Computed properties of GeTi5C5Sn (Cm)

GeTi5C5Sn was built from GeSi5C5Sn (Cm; itself made from SiC by substitution) by replacing Si by Ti.

Method
PBEsol: plane-wave DFT (VASP), gave the structure
MACE-MPA-0: machine-learned potential, relaxed for itself

Computing times, on virtual CPUs of a shared server
Method | k-points | One run
PBEsol (VASP) | 7×7×6 | 5.2 min on 2 CPUs
MACE-MPA-0 | n/a | under 1 s on 1 CPU
One run is the wall time to compute the 12-atom cell from scratch, at fixed geometry with those k-points, plus any analysis of its bands, orbitals and charges, which differs between methods.

The cell's proportions changed by 102% as it relaxed. The density of states is a broadened average over interpolated bands, and can be 20% or more from the value at the Fermi level itself. The formation energy's elemental references include diamond-cubic C.

Structure
data_GeTi5C5Sn
_symmetry_space_group_name_H-M 'Cm'
_symmetry_Int_Tables_number 8
_cell_length_a 5.621
_cell_length_b 9.634
_cell_length_c 5.495
_cell_angle_alpha 90
_cell_angle_beta 109.86
_cell_angle_gamma 90
loop_
_atom_site_label
_atom_site_fract_x
_atom_site_fract_y
_atom_site_fract_z
C1 0.4035 0.324 0.0697
C2 0.3832 0.1686 0.5608
C3 0.899 0 0.5475
Ti1 0.1734 0.3173 0.3176
Ti2 0.1259 0 0.3398
Ti3 0.1201 0.1859 0.8002
Ge1 0.3849 0 0.066
Sn1 0.6796 0 0.8

Properties
Formation energy (eV/atom): PBEsol gives −0.218, MACE-MPA-0 gives −0.254
Volume per atom (Å³): PBEsol gives 11.66, MACE-MPA-0 gives 11.83
Bulk modulus (GPa): MACE-MPA-0 gives 178
Density of states within 0.4 eV of E_F (states/eV per atom): PBEsol gives 0.36

It has no band gap in PBEsol.

Stability
At 0 K, MACE-MPA-0 finds no imaginary vibration at the zone centre.